Crystal record: Ca2Co2O5 (Cc)

The starting structure is Materials Project mp-1099786.

Method
VASP relaxed the atoms and the lattice in PBE+U, with PBE PAW potentials (O, Ca_pv, Co), a 520 eV cutoff, Gaussian smearing of 0.05 eV, U = 3.32 eV on Co d and 5×5×5 k-points along the computed cell's own vectors. r2SCAN was run once at that geometry, with no U, from the same starting spins. The spins are collinear and spin–orbit coupling is left out, so no moment has an orbital part. An atom's moment is the part within a sphere round it, so the atoms' moments needn't add up to the cell's. In a test, such moments on V to Ni lay typically 0.2 to 0.4 μB from measured ordered moments. In a test, a search of spin orders like the one below ended with antiparallel spins for three in four known antiferromagnets, and with parallel ones for seven in eight ferromagnets.

Computing times, on virtual CPUs of a shared Intel Xeon server
Method | k-points | Work | Runs | Total CPU time
PBE+U (VASP) | 5×5×5 | 1 cell of 18 atoms, relaxed | 22 | 31 h
r2SCAN (VASP) | 5×5×5 | 1 cell of 18 atoms, fixed geometry | 1 | 1.7 h
A total includes any relaxation, mostly from another method's geometry, and further runs for band edges, spin states, other properties or references, whose cells and meshes can differ.

The PBE+U formation energy is against the pure elements, each relaxed by the same method but with no U on Co. It includes the fitted corrections of Wang et al. (2021) that the Materials Project uses: −0.687 eV for each O and −1.638 eV for each Co. In a test on known compounds, such values lay typically 0.05 eV per atom from measured enthalpies, and over 0.18 in one case of ten. It doesn't show whether the crystal is stable against other compounds.

Structure
The crystal is monoclinic (Cc). Its 18-atom cell in extended XYZ format, in Å:
18
Lattice="0.0024 0 5.3532 0 5.5719 0 -7.4736 2.7859 2.6731" pbc="T T T"
O -5.347 3.176 4.922
O -2.096 5.197 2.32
O -5.348 5.181 2.245
O -2.095 3.161 4.997
O -3.738 2.099 1.866
O -3.737 6.259 4.543
O -7.266 7.097 6.431
O -0.214 1.488 3.768
O -7.267 6.833 3.754
O -0.215 1.298 1.091
Ca -5.827 2.912 2.489
Ca -1.636 5.463 5.096
Ca -5.826 5.446 5.166
Ca -1.637 2.894 2.42
Co -3.735 5.895 2.632
Co -3.734 2.463 5.308
Co -0.024 2.795 5.081
Co -0.026 5.563 2.405

Spin moments in μB, in the same order of atoms:
PBE+U: −0.28 0.16 0.28 −0.16 0.00 0.00 −0.10 0.11 0.10 −0.11 0.01 −0.01 −0.01 0.01 2.93 −2.93 2.94 −2.94
r2SCAN: −0.31 0.18 0.31 −0.18 0.00 0.00 −0.13 0.13 0.13 −0.13 0.01 −0.01 −0.01 0.01 2.87 −2.87 2.86 −2.86

Results
Net spin moment of the 18-atom cell: PBE+U gives 0.00 μB, r2SCAN gives 0.00 μB
Formation energy: PBE+U gives −2.232 eV/atom
Volume: PBE+U gives 12.39 Å³ per atom

In PBE+U the state given has antiparallel spins that cancel, and a gap at the computed k-points. Its spins started with sizes of 4 μB on Co. The crystal was first relaxed from a start with parallel spins, and two other patterns of signs were then tried at that geometry. The lower lay 45 meV per atom of Co below the first state, so it was relaxed in its turn and is the one given. The first had parallel spins, with a net moment of 12.00 μB for this cell. An order that wasn't tried may lie lower. The relaxation kept the symmetry of the atoms and their starting spins. Any distortions of under 0.02 Å were then averaged out. The crystal started in the space group Ima2 and ended in Cc. That change may belong to this one state at 0 K, and need not be seen in a sample.